Monoclinic ZrNi3Ge2Si2 from first principles

The starting structure is that of NiSi (Pnma), with 1/2 of the Si replaced by Ge and 1/4 of the Ni replaced by Zr in one ordered arrangement.

r2SCAN: meta-GGA DFT (our DFT code), gave the structure
HSE06: hybrid DFT (our DFT code), relaxed for itself
PBEsol: plane-wave DFT (our DFT code), relaxed for itself
SevenNet-l3i5: machine-learned potential, relaxed for itself

Computing times, on virtual CPUs of a shared AMD EPYC server
Method | k-points | One run
r2SCAN (our DFT code) | 6×9×7 | 2.2 min on 1 CPU
r2SCAN (VASP) | 6×9×7 | not given
PBEsol (our DFT code) | 6×9×7 | 80 s on 1 CPU
r2SCAN (our DFT code, second run) | 6×9×7 | 5.5 min on 2 CPUs
MS0 (VASP) | 6×9×7 | not given
HSE06 (our DFT code) | 5×7×6 | 2 min on 4 CPUs
SevenNet-l3i5 | n/a | under 1 s on 1 CPU
One run is the wall time to compute the 8-atom cell from scratch, at fixed geometry with those k-points, plus any analysis of its bands, orbitals and charges, which differs between methods.

The properties listed below are for a state with no moment on Ni. HSE06 tends to make a metal's bands too wide and its moments too large, so a GGA is often nearer to measurement. The density of states is a broadened average over interpolated bands, and can be 20% or more from the value at the Fermi level itself. The k-mesh alone can make changes of about 3% in the density of states, so its trend here is hardly resolved.

The crystal is monoclinic (Pm). Its primitive cell in POSCAR format:
ZrNi3Ge2Si2
1.0
0 -1.1035 -6.0169
-3.7796 0 0
0 5.0589 0.1463
Si Ni Ge Zr
2 3 2 1
Direct
0.8061 0.5 0.6371
0.225 0.5 0.8884
0.5253 0.5 0.262
0.0081 0 0.7991
0.8933 0.5 0.0856
0.2458 0 0.2588
0.785 0 0.3014
0.5116 0 0.7677

At 0 K, PBEsol finds no imaginary vibration at the zone centre, though SevenNet-l3i5 finds a vibration that is very soft or unstable.

Property | r2SCAN | HSE06 | PBEsol | SevenNet-l3i5
Formation energy (eV/atom) | −0.337 | −0.395 | −0.435 | −0.438
Volume per atom (Å³) | 14.30 | 14.21 | 13.88 | 14.48
Bulk modulus (GPa) | n/a | 128 | 138 | 117
Density of states at E_F (states/eV per atom) | 0.37 | 0.26 | 0.42 | n/a
Shear modulus (GPa) | n/a | 53 | 49 | 44
Debye temperature from elasticity (K) | n/a | 383 | 369 | 352
Highest phonon at Γ (cm⁻¹) | n/a | 421 | 403 | 458

It has no band gap in r2SCAN, and the states at the Fermi level are mainly Ni d and Zr d. It has none in HSE06 either.